Relaxed structures: Mg14InBi

One point defect at a time was put into Mg14InBi: Mg vacancy (site 1 of 5); In-on-Mg antisite (site 3 of 5). The perfect cell has 32 atoms. Its lattice was held, and the atoms relaxed.

Mg14InBi (P4/mmm), relaxed in r2SCAN (our DFT code):
{"group": "P4/mmm", "cell": {"a": 6.348, "c": 9.113}, "sites": [["Bi", "1d", 0.5, 0.5, 0.5], ["In", "1b", 0, 0, 0.5], ["Mg", "1a", 0, 0, 0], ["Mg", "1c", 0.5, 0.5, 0], ["Mg", "2e", 0, 0.5, 0.5], ["Mg", "2f", 0, 0.5, 0], ["Mg", "8r", 0.2472, 0.2472, 0.2482]]}

Mg14InBi (P4/mmm), relaxed in PBEsol (our DFT code):
{"group": "P4/mmm", "cell": {"a": 6.347, "c": 9.074}, "sites": [["Bi", "1d", 0.5, 0.5, 0.5], ["In", "1b", 0, 0, 0.5], ["Mg", "1a", 0, 0, 0], ["Mg", "1c", 0.5, 0.5, 0], ["Mg", "2e", 0, 0.5, 0.5], ["Mg", "2f", 0, 0.5, 0], ["Mg", "8r", 0.2475, 0.2475, 0.2485]]}

Mg14InBi (P4/mmm), relaxed in SOGGA (VASP):
{"group": "P4/mmm", "cell": {"a": 6.334, "c": 9.062}, "sites": [["Bi", "1d", 0.5, 0.5, 0.5], ["In", "1b", 0, 0, 0.5], ["Mg", "1a", 0, 0, 0], ["Mg", "1c", 0.5, 0.5, 0], ["Mg", "2e", 0, 0.5, 0.5], ["Mg", "2f", 0, 0.5, 0], ["Mg", "8r", 0.2475, 0.2475, 0.2489]]}

A neutral Mg vacancy (site 1 of 5) in Mg14InBi (P4/mmm), 32-atom cell, relaxed in r2SCAN (our DFT code):
{"group": "I4/mmm", "cell": {"a": 8.977, "c": 18.227}, "sites": [["Bi", "4d", 0, 0.5, 0.25], ["In", "4e", 0, 0, 0.248], ["Mg", "2b", 0, 0, 0.5], ["Mg", "4c", 0, 0.5, 0], ["Mg", "8f", 0.25, 0.25, 0.25], ["Mg", "8h", 0.2495, 0.2495, 0], ["Mg", "16n", 0, 0.2467, 0.376], ["Mg", "16n", 0, 0.2482, 0.1237]]}

A neutral Mg vacancy (site 1 of 5) in Mg14InBi (P4/mmm), 32-atom cell, relaxed in PBEsol (our DFT code):
{"group": "I4/mmm", "cell": {"a": 8.976, "c": 18.148}, "sites": [["Bi", "4d", 0, 0.5, 0.25], ["In", "4e", 0, 0, 0.2484], ["Mg", "2b", 0, 0, 0.5], ["Mg", "4c", 0, 0.5, 0], ["Mg", "8f", 0.25, 0.25, 0.25], ["Mg", "8h", 0.249, 0.249, 0], ["Mg", "16n", 0, 0.2472, 0.3759], ["Mg", "16n", 0, 0.2472, 0.1234]]}

A neutral Mg vacancy (site 1 of 5) in Mg14InBi (P4/mmm), 32-atom cell, relaxed in SOGGA (VASP):
{"group": "I4/mmm", "cell": {"a": 8.957, "c": 18.123}, "sites": [["Bi", "4d", 0, 0.5, 0.25], ["In", "4e", 0, 0, 0.249], ["Mg", "2b", 0, 0, 0.5], ["Mg", "4c", 0, 0.5, 0], ["Mg", "8f", 0.25, 0.25, 0.25], ["Mg", "8h", 0.2483, 0.2483, 0], ["Mg", "16n", 0, 0.2469, 0.1237], ["Mg", "16n", 0, 0.2475, 0.3759]]}

A neutral In-on-Mg antisite (site 3 of 5) in Mg14InBi (P4/mmm), 32-atom cell, relaxed in r2SCAN (our DFT code):
{"group": "Fmmm", "cell": {"a": 12.695, "b": 12.695, "c": 18.227}, "sites": [["Bi", "8h", 0, 0.2426, 0.5], ["In", "4a", 0, 0, 0], ["In", "8g", 0.245, 0, 0.5], ["Mg", "4b", 0, 0, 0.5], ["Mg", "8c", 0, 0.25, 0.25], ["Mg", "8d", 0.25, 0, 0.25], ["Mg", "8e", 0.25, 0.25, 0], ["Mg", "8f", 0.25, 0.25, 0.25], ["Mg", "8i", 0, 0, 0.2502], ["Mg", "32p", 0.1261, 0.1236, 0.1253], ["Mg", "32p", 0.1271, 0.1235, 0.3733]]}

A neutral In-on-Mg antisite (site 3 of 5) in Mg14InBi (P4/mmm), 32-atom cell, relaxed in PBEsol (our DFT code):
{"group": "Fmmm", "cell": {"a": 12.694, "b": 12.694, "c": 18.148}, "sites": [["Bi", "8h", 0, 0.2432, 0.5], ["In", "4a", 0, 0, 0], ["In", "8g", 0.2453, 0, 0.5], ["Mg", "4b", 0, 0, 0.5], ["Mg", "8c", 0, 0.25, 0.25], ["Mg", "8d", 0.25, 0, 0.25], ["Mg", "8e", 0.25, 0.25, 0], ["Mg", "8f", 0.25, 0.25, 0.25], ["Mg", "8i", 0, 0, 0.25], ["Mg", "32p", 0.126, 0.1238, 0.1251], ["Mg", "32p", 0.1269, 0.1236, 0.3732]]}

A neutral In-on-Mg antisite (site 3 of 5) in Mg14InBi (P4/mmm), 32-atom cell, relaxed in SOGGA (VASP):
{"group": "Fmmm", "cell": {"a": 12.667, "b": 12.667, "c": 18.123}, "sites": [["Bi", "8h", 0, 0.2437, 0.5], ["In", "4a", 0, 0, 0], ["In", "8g", 0.2457, 0, 0.5], ["Mg", "4b", 0, 0, 0.5], ["Mg", "8c", 0, 0.25, 0.25], ["Mg", "8d", 0.25, 0, 0.25], ["Mg", "8e", 0.25, 0.25, 0], ["Mg", "8f", 0.25, 0.25, 0.25], ["Mg", "8i", 0, 0, 0.25], ["Mg", "32p", 0.126, 0.1237, 0.1249], ["Mg", "32p", 0.1268, 0.1236, 0.3735]]}
